Computed properties of Tl2S2Te (Cmc21)

The starting structure is a calculated one, made by putting other elements into a structure from the Materials Project or the Crystallography Open Database and relaxing it with the learned potential PET-OMat.

Structure relaxed by r2SCAN in the program VASP. Also run on that structure: the hybrid HSE06 (VASP). Relaxed separately: PBEsol (Quantum ESPRESSO).

Computing times, on virtual CPUs of a shared AMD EPYC server
Method | k-points | One run
r2SCAN (VASP) | 4×4×3 | not given
r2SCAN (GPAW) | 4×4×3 | 3 min on 8 CPUs
PBEsol (Quantum ESPRESSO) | 4×4×3 | not given
r2SCAN+rVV10 (VASP) | 4×4×3 | not given
mTASK (VASP) | 4×4×3 | not given
HSE06 (VASP) | 2×2×2 | not given
One run is the wall time to compute the 10-atom cell from scratch, at fixed geometry with those k-points, plus any analysis of its bands, orbitals and charges, which differs between methods.

Spin-orbit coupling is left out of the properties listed below, though the crystal holds Te and Tl. The formation energy's elemental references include the S8 molecule.

The crystal is orthorhombic (Cmc21). Its primitive cell in POSCAR format:
Tl2S2Te
1.0
3.7254 -5.255 0
3.7254 5.255 0
0 0 7.5431
S Te Tl
4 2 4
Direct
0.9064 0.5857 0.2958
0.0936 0.4143 0.7958
0.4143 0.0936 0.2958
0.5857 0.9064 0.7958
0.725 0.275 0.1039
0.275 0.725 0.6039
0.93 0.07 0.4945
0.07 0.93 0.9945
0.6031 0.3969 0.6634
0.3969 0.6031 0.1634

Property | r2SCAN | HSE06 | PBEsol
Band gap (eV) | 0.60 | 0.97 | 0.00
Formation energy (eV/atom) | −0.287 | n/a | −0.201
Volume per atom (Å³) | 29.53 | n/a | 26.66
Harmonic-mean electron mass (m_e) | 0.263 | n/a | n/a
Highest TO phonon at Γ (cm⁻¹) | n/a | n/a | 286

In r2SCAN the gap is indirect; the valence edge is mainly S p and Te p; the conduction edge is mainly Tl p, Te p and S s. mTASK in the program VASP disagrees on the band gap, giving 1.44 eV.

At 0 K, PBEsol finds almost no stiffness against one strain.